Relaxed structures: La2Ni2GeSi

In La2Ni2GeSi, one Si atom in 4 was replaced by Cu, Ga or In. All runs used one cell of 24 atoms, in which the atoms and the lattice relaxed.

La2Ni2GeSi (P4mm), relaxed in r2SCAN+rVV10:
{"group": "P4mm", "cell": {"a": 4.193, "c": 6.895}, "sites": [["Ge", "1a", 0, 0, 0.513], ["La", "1a", 0, 0, 0.0005], ["La", "1b", 0.5, 0.5, 0.381], ["Ni", "2c", 0, 0.5, 0.697], ["Si", "1b", 0.5, 0.5, 0.8584]]}

La2Ni2GeSi (P4mm), relaxed in HSE06:
{"group": "P4mm", "cell": {"a": 4.214, "c": 6.949}, "sites": [["Ge", "1a", 0, 0, 0.5168], ["La", "1a", 0, 0, 0.9971], ["La", "1b", 0.5, 0.5, 0.3843], ["Ni", "2c", 0, 0.5, 0.6972], ["Si", "1b", 0.5, 0.5, 0.8545]]}

Cu substituting for Si in La2Ni2GeSi (P4mm), 1 in 4, relaxed in r2SCAN:
{"group": "I4mm", "cell": {"a": 8.442, "c": 13.873}, "sites": [["Cu", "2a", 0, 0, 0.3273], ["Ge", "8c", 0.2486, 0.2486, 0.4922], ["La", "2a", 0, 0, 0.053], ["La", "2a", 0, 0, 0.5572], ["La", "4b", 0, 0.5, 0.0608], ["La", "8c", 0.2444, 0.2444, 0.2522], ["Ni", "8d", 0, 0.2477, 0.8989], ["Ni", "8d", 0, 0.2747, 0.4067], ["Si", "2a", 0, 0, 0.8161], ["Si", "4b", 0, 0.5, 0.3155]]}

Cu substituting for Si in La2Ni2GeSi (P4mm), 1 in 4, relaxed in PBEsol:
{"group": "I4mm", "cell": {"a": 8.331, "c": 13.663}, "sites": [["Cu", "2a", 0, 0, 0.3235], ["Ge", "8c", 0.2491, 0.2491, 0.4935], ["La", "2a", 0, 0, 0.0579], ["La", "2a", 0, 0, 0.5605], ["La", "4b", 0, 0.5, 0.0638], ["La", "8c", 0.2448, 0.2448, 0.2487], ["Ni", "8d", 0, 0.248, 0.8996], ["Ni", "8d", 0, 0.2698, 0.4056], ["Si", "2a", 0, 0, 0.8162], ["Si", "4b", 0, 0.5, 0.3154]]}

Cu substituting for Si in La2Ni2GeSi (P4mm), 1 in 4, relaxed in r2SCAN+rVV10:
{"group": "I4mm", "cell": {"a": 8.4, "c": 13.764}, "sites": [["Cu", "2a", 0, 0, 0.3251], ["Ge", "8c", 0.2489, 0.2489, 0.4927], ["La", "2a", 0, 0, 0.0555], ["La", "2a", 0, 0, 0.5586], ["La", "4b", 0, 0.5, 0.0622], ["La", "8c", 0.2445, 0.2445, 0.2505], ["Ni", "8d", 0, 0.2478, 0.8993], ["Ni", "8d", 0, 0.2725, 0.4063], ["Si", "2a", 0, 0, 0.8159], ["Si", "4b", 0, 0.5, 0.3156]]}

Cu substituting for Si in La2Ni2GeSi (P4mm), 1 in 4, relaxed in HSE06:
{"group": "I4mm", "cell": {"a": 8.498, "c": 13.771}, "sites": [["Cu", "2a", 0, 0, 0.3319], ["Ge", "8c", 0.2467, 0.2467, 0.4904], ["La", "2a", 0, 0, 0.0489], ["La", "2a", 0, 0, 0.5599], ["La", "4b", 0, 0.5, 0.0615], ["La", "8c", 0.2449, 0.2449, 0.2528], ["Ni", "8d", 0, 0.251, 0.8984], ["Ni", "8d", 0, 0.2824, 0.4085], ["Si", "2a", 0, 0, 0.8159], ["Si", "4b", 0, 0.5, 0.3131]]}

Ga substituting for Si in La2Ni2GeSi (P4mm), 1 in 4, relaxed in r2SCAN:
{"group": "I4mm", "cell": {"a": 8.442, "c": 13.953}, "sites": [["Ga", "2a", 0, 0, 0.3218], ["Ge", "8c", 0.2492, 0.2492, 0.4925], ["La", "2a", 0, 0, 0.0551], ["La", "2a", 0, 0, 0.5571], ["La", "4b", 0, 0.5, 0.0586], ["La", "8c", 0.2492, 0.2492, 0.7516], ["Ni", "8d", 0, 0.2499, 0.9008], ["Ni", "8d", 0, 0.2627, 0.4038], ["Si", "2a", 0, 0, 0.8219], ["Si", "4b", 0, 0.5, 0.3189]]}

Ga substituting for Si in La2Ni2GeSi (P4mm), 1 in 4, relaxed in PBEsol:
{"group": "I4mm", "cell": {"a": 8.345, "c": 13.709}, "sites": [["Ga", "2a", 0, 0, 0.3212], ["Ge", "8c", 0.2492, 0.2492, 0.4936], ["La", "2a", 0, 0, 0.0581], ["La", "2a", 0, 0, 0.5611], ["La", "4b", 0, 0.5, 0.0622], ["La", "8c", 0.2492, 0.2492, 0.748], ["Ni", "8d", 0, 0.2503, 0.901], ["Ni", "8d", 0, 0.2623, 0.404], ["Si", "2a", 0, 0, 0.8205], ["Si", "4b", 0, 0.5, 0.3172]]}

Ga substituting for Si in La2Ni2GeSi (P4mm), 1 in 4, relaxed in r2SCAN+rVV10:
{"group": "I4mm", "cell": {"a": 8.409, "c": 13.818}, "sites": [["Ga", "2a", 0, 0, 0.3216], ["Ge", "8c", 0.2492, 0.2492, 0.493], ["La", "2a", 0, 0, 0.0565], ["La", "2a", 0, 0, 0.559], ["La", "4b", 0, 0.5, 0.0603], ["La", "8c", 0.2494, 0.2494, 0.7499], ["Ni", "8d", 0, 0.2497, 0.9009], ["Ni", "8d", 0, 0.2627, 0.404], ["Si", "2a", 0, 0, 0.8206], ["Si", "4b", 0, 0.5, 0.3182]]}

Ga substituting for Si in La2Ni2GeSi (P4mm), 1 in 4, relaxed in HSE06:
{"group": "I4mm", "cell": {"a": 8.458, "c": 13.92}, "sites": [["Ga", "2a", 0, 0, 0.3264], ["Ge", "8c", 0.2484, 0.2484, 0.4911], ["La", "2a", 0, 0, 0.0537], ["La", "2a", 0, 0, 0.5589], ["La", "4b", 0, 0.5, 0.0586], ["La", "8c", 0.2487, 0.2487, 0.7516], ["Ni", "8d", 0, 0.2501, 0.9008], ["Ni", "8d", 0, 0.2653, 0.4041], ["Si", "2a", 0, 0, 0.8228], ["Si", "4b", 0, 0.5, 0.3184]]}

In substituting for Si in La2Ni2GeSi (P4mm), 1 in 4, relaxed in r2SCAN:
{"group": "I4mm", "cell": {"a": 8.534, "c": 13.884}, "sites": [["Ge", "8c", 0.2481, 0.2481, 0.4919], ["In", "2a", 0, 0, 0.3181], ["La", "2a", 0, 0, 0.0526], ["La", "2a", 0, 0, 0.5564], ["La", "4b", 0, 0.5, 0.06], ["La", "8c", 0.244, 0.244, 0.7513], ["Ni", "8d", 0, 0.2533, 0.9008], ["Ni", "8d", 0, 0.278, 0.4074], ["Si", "2a", 0, 0, 0.8229], ["Si", "4b", 0, 0.5, 0.3152]]}

In substituting for Si in La2Ni2GeSi (P4mm), 1 in 4, relaxed in PBEsol:
{"group": "I4mm", "cell": {"a": 8.429, "c": 13.667}, "sites": [["Ge", "8c", 0.2482, 0.2482, 0.4926], ["In", "2a", 0, 0, 0.3192], ["La", "2a", 0, 0, 0.0554], ["La", "2a", 0, 0, 0.5608], ["La", "4b", 0, 0.5, 0.0637], ["La", "8c", 0.2441, 0.2441, 0.7476], ["Ni", "8d", 0, 0.2538, 0.901], ["Ni", "8d", 0, 0.2782, 0.4075], ["Si", "2a", 0, 0, 0.8225], ["Si", "4b", 0, 0.5, 0.3129]]}

In substituting for Si in La2Ni2GeSi (P4mm), 1 in 4, relaxed in r2SCAN+rVV10:
{"group": "I4mm", "cell": {"a": 8.495, "c": 13.775}, "sites": [["Ge", "8c", 0.2479, 0.2479, 0.4922], ["In", "2a", 0, 0, 0.3192], ["La", "2a", 0, 0, 0.0537], ["La", "2a", 0, 0, 0.5589], ["La", "4b", 0, 0.5, 0.0617], ["La", "8c", 0.2445, 0.2445, 0.7494], ["Ni", "8d", 0, 0.2523, 0.9007], ["Ni", "8d", 0, 0.2785, 0.4077], ["Si", "2a", 0, 0, 0.8216], ["Si", "4b", 0, 0.5, 0.3145]]}

In substituting for Si in La2Ni2GeSi (P4mm), 1 in 4, relaxed in HSE06:
{"group": "I4mm", "cell": {"a": 8.559, "c": 13.793}, "sites": [["Ge", "8c", 0.2467, 0.2467, 0.4901], ["In", "2a", 0, 0, 0.3225], ["La", "2a", 0, 0, 0.0512], ["La", "2a", 0, 0, 0.5603], ["La", "4b", 0, 0.5, 0.0606], ["La", "8c", 0.2435, 0.2435, 0.7509], ["Ni", "8d", 0, 0.2556, 0.9011], ["Ni", "8d", 0, 0.2801, 0.4073], ["Si", "2a", 0, 0, 0.8238], ["Si", "4b", 0, 0.5, 0.3145]]}
